Trigonal LaScAlN3 from first principles

LaScAlN3 was derived from YScAlN3 (P3m1; itself made from ScN by substitution) by replacing Y by La.

Structure relaxed by r2SCAN in the program VASP. Also run on that structure: TPSS (Quantum ESPRESSO). Relaxed separately: PBEsol (VASP) and the machine-learned potential PET-MAD-S 1.6.

Computing times, on virtual CPUs of a shared server
Method | k-points | One run
r2SCAN (VASP) | 15×15×5 | not given
r2SCAN (GPAW) | 15×15×5 | 22 min on 8 CPUs
PBEsol (VASP) | 15×15×5 | not given
TPSS (Quantum ESPRESSO) | 15×15×5 | not given
PET-MAD-S 1.6 | n/a | under 1 s on 1 CPU
One run is the wall time to compute the 6-atom cell from scratch, at fixed geometry with those k-points, plus any analysis of its bands, orbitals and charges, which differs between methods.

The crystal is trigonal, P3m1 (No. 156), with a = 3.266 Å, c = 8.077 Å. Its sites are N 1b (1/3, 2/3, 0.180), 1a (0, 0, 0.453), 1c (2/3, 1/3, 0.863); Al 1c (2/3, 1/3, 0.321); Sc 1a (0, 0, 0.024); La 1b (1/3, 2/3, 0.659). La has 6 N at 2.50 to 2.51 Å; Sc has 6 N at 2.27 to 2.29 Å; Al has 6 N at 2.17 to 2.20 Å.

Property | Method and value
Band gap (eV) | r2SCAN gives 0.30, PBEsol gives 0.00, TPSS gives 0.00
Formation energy (eV/atom) | r2SCAN gives −1.437, PBEsol gives −1.351, PET-MAD-S 1.6 gives −1.467
Volume per atom (Å³) | r2SCAN gives 12.43, PBEsol gives 12.21, PET-MAD-S 1.6 gives 12.34
Bulk modulus (GPa) | PET-MAD-S 1.6 gives 166
Harmonic-mean electron mass (m_e) | r2SCAN gives 0.328
Harmonic-mean hole mass (m_e) | r2SCAN gives 0.61

In r2SCAN the gap is indirect; the valence edge is mainly N p; the conduction edge is mainly La d and Sc d.

At 0 K, PET-MAD-S 1.6 finds no imaginary vibration in a supercell of 24 atoms.